Relaxed structures: CdZnSeTe

Biaxial strain was applied to CdZnSeTe in the (10-10) plane. Positive strain is tensile. Indices refer to the conventional cell of the ordered crystal (R3m). The atoms and the rest of the lattice relaxed, so that the only stress is the imposed one.

CdZnSeTe (R3m), relaxed in LDA:
{"group": "R3m", "cell": {"a": 4.218, "c": 21.048}, "sites": [["Cd", "3a", 0, 0, 0.9925], ["Se", "3a", 0, 0, 0.8698], ["Te", "3a", 0, 0, 0.3824], ["Zn", "3a", 0, 0, 0.5053]]}

CdZnSeTe (R3m), -2.4% biaxial strain in the (10-10) plane, relaxed in LDA:
{"group": "Cm", "cell": {"a": 7.494, "b": 4.116, "c": 7.337, "beta": 111.1}, "sites": [["Cd", "2a", 0.4993, 0.5, 0.9793], ["Se", "2a", 0.3643, 0.5, 0.6058], ["Te", "2a", 0.3825, 0, 0.1455], ["Zn", "2a", 0.0039, 0.5, 0.5193]]}

CdZnSeTe (R3m), -1.2% biaxial strain in the (10-10) plane, relaxed in LDA:
{"group": "Cm", "cell": {"a": 7.397, "b": 4.167, "c": 7.381, "beta": 110.1}, "sites": [["Cd", "2a", 0.4955, 0.5, 0.9784], ["Se", "2a", 0.3674, 0.5, 0.6077], ["Te", "2a", 0.3821, 0, 0.1464], ["Zn", "2a", 0.0049, 0.5, 0.5176]]}

CdZnSeTe (R3m), +1.2% biaxial strain in the (10-10) plane, relaxed in LDA:
{"group": "Cm", "cell": {"a": 7.217, "b": 4.268, "c": 7.474, "beta": 108.21}, "sites": [["Cd", "2a", 0.49, 0.5, 0.9769], ["Se", "2a", 0.3716, 0.5, 0.6109], ["Te", "2a", 0.383, 0, 0.1477], ["Zn", "2a", 0.0054, 0.5, 0.5144]]}

CdZnSeTe (R3m), +2.4% biaxial strain in the (10-10) plane, relaxed in LDA:
{"group": "Cm", "cell": {"a": 7.133, "b": 4.319, "c": 7.523, "beta": 107.29}, "sites": [["Cd", "2a", 0.012, 0, 0.0237], ["Se", "2a", 0.127, 0, 0.3877], ["Te", "2a", 0.1161, 0.5, 0.8518], ["Zn", "2a", 0.4949, 0, 0.4868]]}

CdZnSeTe (R3m), +2.4% biaxial strain in the (10-10) plane, other dimensions held, relaxed in LDA:
{"group": "Cm", "cell": {"a": 7.305, "b": 4.319, "c": 7.586, "beta": 108.72}, "sites": [["Cd", "2a", 0.0099, 0, 0.0218], ["Se", "2a", 0.1282, 0, 0.3879], ["Te", "2a", 0.1167, 0.5, 0.8535], ["Zn", "2a", 0.4952, 0, 0.4868]]}
